Relaxed structures: ScNi2Sb

In ScNi2Sb, one Sb atom in 8 was replaced by Si or Ga. All runs used one cell of 32 atoms, in which the atoms and the lattice relaxed.

ScNi2Sb (Fm-3m), relaxed in optB88-vdW (CP2K):
{"group": "Fm-3m", "cell": {"a": 6.287}, "sites": [["Ni", "8c", 0.25, 0.25, 0.25], ["Sb", "4a", 0, 0, 0], ["Sc", "4b", 0, 0, 0.5]]}

Si substituting for Sb in ScNi2Sb (Fm-3m), 1 in 8, relaxed in PBEsol (VASP):
{"group": "Fm-3m", "cell": {"a": 12.279}, "sites": [["Ni", "32f", 0.1153, 0.1153, 0.1153], ["Ni", "32f", 0.1256, 0.1256, 0.3744], ["Sb", "4b", 0, 0, 0.5], ["Sb", "24d", 0, 0.25, 0.25], ["Sc", "8c", 0.25, 0.25, 0.25], ["Sc", "24e", 0, 0, 0.2493], ["Si", "4a", 0, 0, 0]]}

Si substituting for Sb in ScNi2Sb (Fm-3m), 1 in 8, relaxed in optB88-vdW (CP2K):
{"group": "Fm-3m", "cell": {"a": 12.508}, "sites": [["Ni", "32f", 0.1133, 0.1133, 0.1133], ["Ni", "32f", 0.1254, 0.1254, 0.3746], ["Sb", "4b", 0, 0, 0.5], ["Sb", "24d", 0, 0.25, 0.25], ["Sc", "8c", 0.25, 0.25, 0.25], ["Sc", "24e", 0, 0, 0.2496], ["Si", "4a", 0, 0, 0]]}

Ga substituting for Sb in ScNi2Sb (Fm-3m), 1 in 8, relaxed in PBEsol (VASP):
{"group": "Fm-3m", "cell": {"a": 12.295}, "sites": [["Ga", "4a", 0, 0, 0], ["Ni", "32f", 0.1207, 0.1207, 0.1207], ["Ni", "32f", 0.1248, 0.1248, 0.3752], ["Sb", "4b", 0, 0, 0.5], ["Sb", "24d", 0, 0.25, 0.25], ["Sc", "8c", 0.25, 0.25, 0.25], ["Sc", "24e", 0, 0, 0.2475]]}

Ga substituting for Sb in ScNi2Sb (Fm-3m), 1 in 8, relaxed in optB88-vdW (CP2K):
{"group": "Fm-3m", "cell": {"a": 12.523}, "sites": [["Ga", "4a", 0, 0, 0], ["Ni", "32f", 0.1182, 0.1182, 0.1182], ["Ni", "32f", 0.1252, 0.1252, 0.3748], ["Sb", "4b", 0, 0, 0.5], ["Sb", "24d", 0, 0.25, 0.25], ["Sc", "8c", 0.25, 0.25, 0.25], ["Sc", "24e", 0, 0, 0.2482]]}
